YSc3AlN5 (R3m)

The starting structure is that of ScN (Fm-3m), with 1/5 of the Sc replaced by Al and 1/5 of the Sc replaced by Y in one ordered arrangement.

Structure relaxed by PBE in the program VASP. Also run on that structure: r2SCAN (VASP) and all-electron LDA (FLEUR). Relaxed separately: the machine-learned potential MACE-MPA-0.

Computing times, on virtual CPUs of a shared server
Method | k-points | One run
PBE (VASP) | 9×9×9 | not given
LDA (FLEUR) | 9×9×9 | 9.4 min on 4 CPUs
r2SCAN (VASP) | 9×9×9 | not given
MACE-MPA-0 | n/a | under 1 s on 1 CPU
One run is the wall time to compute the 10-atom cell from scratch, at fixed geometry with those k-points, plus any analysis of its bands, orbitals and charges, which differs between methods.

Trigonal, R3m (No. 160, hexagonal axes), with a = 3.202 Å, c = 39.026 Å
N 3a (0, 0, 0.2947), 3a (0, 0, 0.8947), 3a (0, 0, 0.5036), 3a (0, 0, 0.1035), 3a (0, 0, 0.7034)
Al 3a (0, 0, 0.1992)
Sc 3a (0, 0, 0.5946), 3a (0, 0, 0.8037), 3a (0, 0, 0.4035)
Y 3a (0, 0, 0.9991)

Y has 6 N at 2.36 Å; Sc has 6 N at 2.26 Å; Al has 6 N at 2.16 to 2.17 Å.

Band gap (eV): PBE gives 0.13, r2SCAN gives 0.51, LDA gives 0.04
Formation energy (eV/atom): PBE gives −1.639, MACE-MPA-0 gives −1.680
Volume per atom (Å³): PBE gives 11.55, MACE-MPA-0 gives 11.54
Bulk modulus (GPa): MACE-MPA-0 gives 192

At 0 K, MACE-MPA-0 finds no imaginary vibration in a supercell of 40 atoms.